Relaxed structures: MoSe2

The amount of P in a sheet of MoSe2 was varied, by putting it in place of one Se atom in cells of 36, 21 and 12 atoms. In each cell the atoms and the in-plane lattice relaxed.

P substituting for Se in a sheet of MoSe2, 4.17% P, spin-polarized, relaxed in PBEsol (VASP):
36
Lattice="9.7974 5.6565 0 -9.7974 5.6565 0 0 0 16.3514" pbc="T T F"
Se -3.274 1.895 6.509
Se 0 1.886 6.464
Se 3.274 1.895 6.509
Se -4.906 4.718 6.521
Se -1.645 4.716 6.509
Se 1.645 4.716 6.509
Se 4.906 4.718 6.521
Se -3.266 7.542 6.525
Se 0 7.534 6.521
Se 3.266 7.542 6.525
Se -1.629 10.359 6.509
Se 1.629 10.359 6.509
Mo -1.614 0.954 8.16
Mo 1.614 0.954 8.16
Mo 0 3.749 8.16
Mo -3.269 3.773 8.183
Mo 3.269 3.773 8.183
Mo -4.903 6.603 8.187
Mo -1.634 6.593 8.187
Mo 1.634 6.593 8.187
Mo 4.903 6.603 8.187
Mo -3.26 9.429 8.187
Mo 0 9.423 8.183
Mo 3.26 9.429 8.187
P 0 1.886 9.687
Se -3.241 1.887 9.847
Se 3.241 1.887 9.847
Se -8.178 4.734 9.847
Se -1.622 4.692 9.847
Se 1.622 4.692 9.847
Se 8.178 4.734 9.847
Se -4.902 4.716 9.854
Se 4.902 4.716 9.854
Se -3.266 7.542 9.857
Se 0 7.538 9.854
Se 3.266 7.542 9.857

P substituting for Se in a sheet of MoSe2, 7.14% P, spin-polarized, relaxed in PBEsol (VASP):
21
Lattice="8.1848 -2.8353 0 -1.637 8.5059 0 0 0 16.3514" pbc="T T F"
Se 4.898 -0.933 6.523
Se 0 1.89 6.499
Se 3.282 1.899 6.522
Se 6.536 1.892 6.522
Se 1.654 4.73 6.523
Se 4.915 4.714 6.522
Se -0.004 7.544 6.523
Mo 6.541 -1.891 8.181
Mo 1.641 0.939 8.181
Mo 4.908 0.951 8.194
Mo 0.003 3.787 8.181
Mo 3.28 3.78 8.194
Mo 6.545 3.775 8.194
Mo 1.637 6.616 8.192
P 0 1.89 9.597
Se 4.912 -0.939 9.856
Se 3.268 1.895 9.858
Se 6.547 1.882 9.858
Se 1.642 4.721 9.856
Se 4.918 4.729 9.858
Se -0.006 7.558 9.856

P substituting for Se in a sheet of MoSe2, 12.5% P, spin-polarized, relaxed in PBEsol (VASP):
12
Lattice="6.5392 0 0 -3.2696 5.6631 0 0 0 16.3514" pbc="T T F"
Se 0 1.888 6.485
Se 3.27 1.9 6.529
Se -1.646 4.713 6.529
Se 1.646 4.713 6.529
Mo 1.61 0.958 8.19
Mo 4.929 0.958 8.19
Mo 0 3.747 8.19
Mo 3.27 3.775 8.2
P 0 1.888 9.681
Se 3.27 1.883 9.862
Se -1.631 4.721 9.862
Se 1.631 4.721 9.862
